Relaxed structures: Ta3TiV2C6

One point defect at a time was put into Ta3TiV2C6: Ti vacancy; Ti-on-Ta antisite (site 1 of 3); Ta vacancy (site 3 of 3). The perfect cell has 48 atoms. Its lattice was held, and the atoms relaxed.

A neutral Ti vacancy in Ta3TiV2C6 (P3m1), 48-atom cell, relaxed in r2SCAN:
{"group": "P3m1", "cell": {"a": 6.161, "c": 14.97}, "sites": [["C", "1a", 0, 0, 0.4137], ["C", "1a", 0, 0, 0.9217], ["C", "1b", "1/3", "2/3", 0.0746], ["C", "1b", "1/3", "2/3", 0.5895], ["C", "1c", "2/3", "1/3", 0.2387], ["C", "1c", "2/3", "1/3", 0.7627], ["C", "3d", 0.1665, 0.333, 0.7634], ["C", "3d", 0.1702, 0.3404, 0.2447], ["C", "3d", 0.3345, 0.1672, 0.5899], ["C", "3d", 0.3367, 0.1683, 0.0721], ["C", "3d", 0.5, 0, 0.9181], ["C", "3d", 0.5012, 0.0024, 0.4143], ["Ta", "1a", 0, 0, 0.674], ["Ta", "1b", "1/3", "2/3", 0.327], ["Ta", "1c", "2/3", "1/3", 0.5033], ["Ta", "3d", 0.0022, 0.5011, 0.6785], ["Ta", "3d", 0.1669, 0.3338, 0.5019], ["Ta", "3d", 0.3283, 0.1641, 0.3223], ["Ti", "3d", 0.5011, 0.0022, 0.154], ["V", "1b", "1/3", "2/3", 0.8502], ["V", "1c", "2/3", "1/3", 0.9847], ["V", "3d", 0.1578, 0.3155, 0.0009], ["V", "3d", 0.3142, 0.1571, 0.8415]]}

A neutral Ti vacancy in Ta3TiV2C6 (P3m1), 48-atom cell, relaxed in PBEsol:
{"group": "P3m1", "cell": {"a": 6.125, "c": 14.873}, "sites": [["C", "1a", 0, 0, 0.4133], ["C", "1a", 0, 0, 0.9218], ["C", "1b", "1/3", "2/3", 0.0736], ["C", "1b", "1/3", "2/3", 0.5897], ["C", "1c", "2/3", "1/3", 0.2378], ["C", "1c", "2/3", "1/3", 0.7646], ["C", "3d", 0.1668, 0.3336, 0.7647], ["C", "3d", 0.1696, 0.3392, 0.2426], ["C", "3d", 0.3344, 0.1672, 0.5901], ["C", "3d", 0.3356, 0.1678, 0.0723], ["C", "3d", 0.5001, 0.0002, 0.9187], ["C", "3d", 0.501, 0.002, 0.4137], ["Ta", "1a", 0, 0, 0.6754], ["Ta", "1b", "1/3", "2/3", 0.3269], ["Ta", "1c", "2/3", "1/3", 0.5026], ["Ta", "3d", 0.0019, 0.501, 0.6784], ["Ta", "3d", 0.1669, 0.3337, 0.502], ["Ta", "3d", 0.329, 0.1645, 0.322], ["Ti", "3d", 0.5006, 0.0013, 0.1542], ["V", "1b", "1/3", "2/3", 0.8488], ["V", "1c", "2/3", "1/3", 0.9868], ["V", "3d", 0.1588, 0.3177, 0.0001], ["V", "3d", 0.3169, 0.1585, 0.8422]]}

A neutral Ti-on-Ta antisite (site 1 of 3) in Ta3TiV2C6 (P3m1), 48-atom cell, relaxed in r2SCAN:
{"group": "P3m1", "cell": {"a": 6.161, "c": 14.97}, "sites": [["C", "1a", 0, 0, 0.0744], ["C", "1a", 0, 0, 0.5896], ["C", "1b", "1/3", "2/3", 0.2409], ["C", "1b", "1/3", "2/3", 0.7626], ["C", "1c", "2/3", "1/3", 0.414], ["C", "1c", "2/3", "1/3", 0.9179], ["C", "3d", 0.0001, 0.5, 0.0738], ["C", "3d", 0.1655, 0.3309, 0.4136], ["C", "3d", 0.1665, 0.3331, 0.9191], ["C", "3d", 0.3319, 0.1659, 0.2415], ["C", "3d", 0.3328, 0.1664, 0.7631], ["C", "3d", 0.5005, 0.0009, 0.5894], ["Ta", "1b", "1/3", "2/3", 0.5018], ["Ta", "1c", "2/3", "1/3", 0.6783], ["Ta", "3d", 0.1677, 0.3353, 0.6764], ["Ta", "3d", 0.3334, 0.1667, 0.5009], ["Ta", "3d", 0.5003, 0.0007, 0.3268], ["Ti", "1a", 0, 0, 0.3279], ["Ti", "1c", "2/3", "1/3", 0.154], ["Ti", "3d", 0.1658, 0.3316, 0.1572], ["V", "1a", 0, 0, 0.8406], ["V", "1b", "1/3", "2/3", 0.9979], ["V", "3d", 0.0134, 0.5067, 0.844], ["V", "3d", 0.3271, 0.1635, 0.9944]]}

A neutral Ti-on-Ta antisite (site 1 of 3) in Ta3TiV2C6 (P3m1), 48-atom cell, relaxed in PBEsol:
{"group": "P3m1", "cell": {"a": 6.125, "c": 14.873}, "sites": [["C", "1a", 0, 0, 0.0735], ["C", "1a", 0, 0, 0.5898], ["C", "1b", "1/3", "2/3", 0.2398], ["C", "1b", "1/3", "2/3", 0.7643], ["C", "1c", "2/3", "1/3", 0.4138], ["C", "1c", "2/3", "1/3", 0.9189], ["C", "3d", 0.0001, 0.5001, 0.5896], ["C", "3d", 0.1653, 0.3306, 0.4131], ["C", "3d", 0.1667, 0.3335, 0.9191], ["C", "3d", 0.3312, 0.1656, 0.2407], ["C", "3d", 0.3336, 0.1668, 0.7643], ["C", "3d", 0.5001, 0.0003, 0.0735], ["Ta", "1b", "1/3", "2/3", 0.5019], ["Ta", "1c", "2/3", "1/3", 0.6769], ["Ta", "3d", 0.1667, 0.3335, 0.6774], ["Ta", "3d", 0.3324, 0.1662, 0.5009], ["Ta", "3d", 0.5001, 0.0003, 0.3264], ["Ti", "1a", 0, 0, 0.327], ["Ti", "1c", "2/3", "1/3", 0.1551], ["Ti", "3d", 0.1661, 0.3323, 0.1564], ["V", "1a", 0, 0, 0.843], ["V", "1b", "1/3", "2/3", 0.9959], ["V", "3d", 0.0015, 0.5007, 0.843], ["V", "3d", 0.3322, 0.1661, 0.9954]]}

A neutral Ta vacancy (site 3 of 3) in Ta3TiV2C6 (P3m1), 48-atom cell, relaxed in r2SCAN:
{"group": "P3m1", "cell": {"a": 6.161, "c": 14.97}, "sites": [["C", "1a", 0, 0, 0.4158], ["C", "1a", 0, 0, 0.9177], ["C", "1b", "1/3", "2/3", 0.0737], ["C", "1b", "1/3", "2/3", 0.5913], ["C", "1c", "2/3", "1/3", 0.2409], ["C", "1c", "2/3", "1/3", 0.7629], ["C", "3d", 0.0004, 0.5002, 0.9182], ["C", "3d", 0.0018, 0.5009, 0.4153], ["C", "3d", 0.1665, 0.3331, 0.241], ["C", "3d", 0.1672, 0.3344, 0.7631], ["C", "3d", 0.3323, 0.1662, 0.0734], ["C", "3d", 0.3404, 0.1702, 0.588], ["Ta", "1b", "1/3", "2/3", 0.3291], ["Ta", "1c", "2/3", "1/3", 0.4978], ["Ta", "3d", 0.0014, 0.5007, 0.6788], ["Ta", "3d", 0.1642, 0.3284, 0.5058], ["Ta", "3d", 0.3334, 0.1667, 0.3273], ["Ti", "1a", 0, 0, 0.1574], ["Ti", "3d", 0.5002, 0.0003, 0.1545], ["V", "1b", "1/3", "2/3", 0.8518], ["V", "1c", "2/3", "1/3", 0.9883], ["V", "3d", 0.1607, 0.3213, 0.9958], ["V", "3d", 0.3122, 0.1561, 0.8374]]}

A neutral Ta vacancy (site 3 of 3) in Ta3TiV2C6 (P3m1), 48-atom cell, relaxed in PBEsol:
{"group": "P3m1", "cell": {"a": 6.125, "c": 14.873}, "sites": [["C", "1a", 0, 0, 0.4155], ["C", "1a", 0, 0, 0.918], ["C", "1b", "1/3", "2/3", 0.0728], ["C", "1b", "1/3", "2/3", 0.5916], ["C", "1c", "2/3", "1/3", 0.2399], ["C", "1c", "2/3", "1/3", 0.7646], ["C", "3d", 0.0004, 0.5002, 0.9182], ["C", "3d", 0.0014, 0.5007, 0.4152], ["C", "3d", 0.1663, 0.3327, 0.7635], ["C", "3d", 0.1667, 0.3333, 0.2399], ["C", "3d", 0.3329, 0.1665, 0.073], ["C", "3d", 0.3385, 0.1692, 0.589], ["Ta", "1b", "1/3", "2/3", 0.3286], ["Ta", "1c", "2/3", "1/3", 0.4984], ["Ta", "3d", 0.0011, 0.5005, 0.6789], ["Ta", "3d", 0.1646, 0.3292, 0.5055], ["Ta", "3d", 0.3334, 0.1667, 0.3269], ["Ti", "1a", 0, 0, 0.1566], ["Ti", "3d", 0.5002, 0.0003, 0.1544], ["V", "1b", "1/3", "2/3", 0.8507], ["V", "1c", "2/3", "1/3", 0.9895], ["V", "3d", 0.1614, 0.3228, 0.9956], ["V", "3d", 0.3145, 0.1573, 0.8385]]}
